Computed properties of TiTa4Fe5 (P4/mmm)

TiTa4Fe5 was modelled from TiTa4Mn5 (P4/mmm) by replacing Mn by Cr, then replacing Cr by Fe.

We optimised the atoms and lattice with plane-wave PBEsol in our DFT code, keeping the symmetry. We then ran PBEsol+SOC (VASP) on the result. For comparison we relaxed it with the machine-learned potential PET-OMat-S.

Computing times, on virtual CPUs of a shared AMD EPYC server
Method | k-points | One run
PBEsol (our DFT code) | 10×10×2 | 79 s on 1 CPU
PBEsol+SOC (VASP) | 10×10×2 | not given
r2SCAN (Quantum ESPRESSO) | 10×10×2 | not given
PET-OMat-S | n/a | under 1 s on 1 CPU
One run is the wall time to compute the 10-atom cell from scratch, at fixed geometry with those k-points, plus any analysis of its bands, orbitals and charges, which differs between methods.

The density of states is a broadened average over interpolated bands, and can be 20% or more from the value at the Fermi level itself. The spins were started parallel, and another order may lie lower.

The crystal is tetragonal (P4/mmm). Its primitive cell in extended XYZ format, in Å:
10
Lattice="3.0048 0 0 0 3.0048 0 0 0 15.0703" pbc="T T T"
Ti 0 0 0
Fe 1.502 1.502 7.535
Fe 1.502 1.502 1.451
Fe 1.502 1.502 13.62
Fe 1.502 1.502 4.471
Fe 1.502 1.502 10.599
Ta 0 0 2.952
Ta 0 0 12.118
Ta 0 0 6.006
Ta 0 0 9.065

Property | PBEsol | PBEsol+SOC | PET-OMat-S
Formation energy (eV/atom) | −0.233 | n/a | −0.210
Spin moment per atom (μB) | 0.35 | 0.28 | n/a
Volume per atom (Å³) | 13.61 | n/a | 14.09
Bulk modulus (GPa) | 232 | n/a | 198
Density of states at E_F (states/eV per atom) | 0.76 | 0.95 | n/a
Shear modulus (GPa) | 77 | n/a | 64
Debye temperature from elasticity (K) | 343 | n/a | 316
Highest phonon at Γ (cm⁻¹) | 288 | n/a | 285

It has no band gap in PBEsol, and the states at the Fermi level are mainly Fe d and Ta d. The hybrid HSE06 in our DFT code has no result, as its electronic state failed the program's own checks. The hybrid HSE12s in our DFT code has no result, as its electronic state failed the program's own checks.

At 0 K, PBEsol finds no imaginary vibration at the zone centre.